Relaxed structures: PbSnAs2

In PbSnAs2, every Pb atom was replaced by Mg, Zn, Ge or Cd. Each began in the structure of PbSnAs2, and the atoms and the lattice relaxed within its symmetry.

MgSnAs2 (R3m), relaxed in PBE+D3(BJ) (GPAW):
{"group": "R3m", "cell": {"a": 4.283, "c": 20.667}, "sites": [["As", "3a", 0, 0, 0.3797], ["As", "3a", 0, 0, 0.8684], ["Mg", "3a", 0, 0, 0.5102], ["Sn", "3a", 0, 0, 0.9917]]}

ZnSnAs2 (R3m), relaxed in PBE+D3(BJ) (GPAW):
{"group": "R3m", "cell": {"a": 4.15, "c": 20.206}, "sites": [["As", "3a", 0, 0, 0.3836], ["As", "3a", 0, 0, 0.8641], ["Sn", "3a", 0, 0, 0.9918], ["Zn", "3a", 0, 0, 0.5104]]}

CdSnAs2 (R3m), relaxed in PBE+D3(BJ) (GPAW):
{"group": "R3m", "cell": {"a": 4.333, "c": 20.892}, "sites": [["As", "3a", 0, 0, 0.1301], ["As", "3a", 0, 0, 0.6217], ["Cd", "3a", 0, 0, 0.4913], ["Sn", "3a", 0, 0, 0.007]]}

CdSnAs2 (R3m), held on the lattice of PbSnAs2, relaxed in PBE+D3(BJ) (GPAW):
{"group": "R3m", "cell": {"a": 4.168, "c": 26.794}, "sites": [["As", "3a", 0, 0, 0.358], ["As", "3a", 0, 0, 0.8825], ["Cd", "3a", 0, 0, 0.5294], ["Sn", "3a", 0, 0, 0.9801]]}
